Trigonal Nb2PtS4Se2 from first principles

This crystal was derived from Hf2PtS4Se2 (P3m1; itself made from HfS2 by substitution) by replacing Hf by Ti, then replacing Ti by Nb.

How was it computed?
The geometry is from r2SCAN+D3(BJ) (our DFT code, 500 eV cutoff) under symmetry constraints. Values from the hybrid HSE06+D3(BJ) (our DFT code) and rVV10 (our DFT code) follow a separate relaxation.

Computing times, on virtual CPUs of a shared AMD EPYC server
Method | k-points | One run
r2SCAN+D3(BJ) (our DFT code) | 10×10×2 | 57 s on 1 CPU
rVV10 (our DFT code) | 10×10×2 | 35 s on 1 CPU
r2SCAN+rVV10 (our DFT code) | 10×10×2 | 48 s on 1 CPU
MVS (VASP) | 10×10×2 | not given
HSEsol (VASP) | 5×5×1 | not given
HSE06+D3(BJ) (our DFT code) | 10×10×2 | 66 s on 6 CPUs
One run is the wall time to compute the 9-atom cell from scratch, at fixed geometry with those k-points, plus any analysis of its bands, orbitals and charges, which differs between methods.

The formation energy's elemental references include the S8 molecule. HSE06+D3(BJ) (our DFT code): In tests on layered crystals, this functional made a layer's own lattice about 1% too small, and put the layers about 3% too close. HSE06+D3(BJ) tends to make a metal's bands too wide and its moments too large, so a GGA is often nearer to measurement. The density of states is a broadened average over interpolated bands, and can be 20% or more from the value at the Fermi level itself.

Where are the atoms?
The crystal is trigonal (P3m1). Its primitive cell in POSCAR format:
Nb2PtS4Se2
1.0
3.4771 0 0
-1.7386 3.0113 0
0 0 17.4248
S Se Nb Pt
4 2 2 1
Direct
0.6667 0.3333 0.2383
0.3333 0.6667 0.0796
0.6667 0.3333 0.5856
0.3333 0.6667 0.7556
0.3333 0.6667 0.4177
0.6667 0.3333 0.9242
0 0 0.3221
0 0 0.6706
0 0 0.0062

What does the calculation predict?
Property | r2SCAN+D3(BJ) | HSE06+D3(BJ) | rVV10
Formation energy (eV/atom) | −0.921 | −0.891 | −0.807
Volume per atom (Å³) | 20.27 | 18.73 | 20.96
Bulk modulus (GPa) | n/a | 57 | 45
Density of states at E_F (states/eV per atom) | 0.48 | 0.38 | 0.53
Shear modulus (GPa) | n/a | 38 | 26
Highest phonon at Γ (cm⁻¹) | 387 | 415 | 358

It has no band gap in r2SCAN+D3(BJ), and the states at the Fermi level are mainly Nb d. It has none in HSE06+D3(BJ) either. The tight-binding model GFN1-xTB disagrees on the density of states at E_F, giving 1.04 states/eV per atom.

What is known of its stability?
At 0 K, r2SCAN+D3(BJ) finds no imaginary vibration at the zone centre.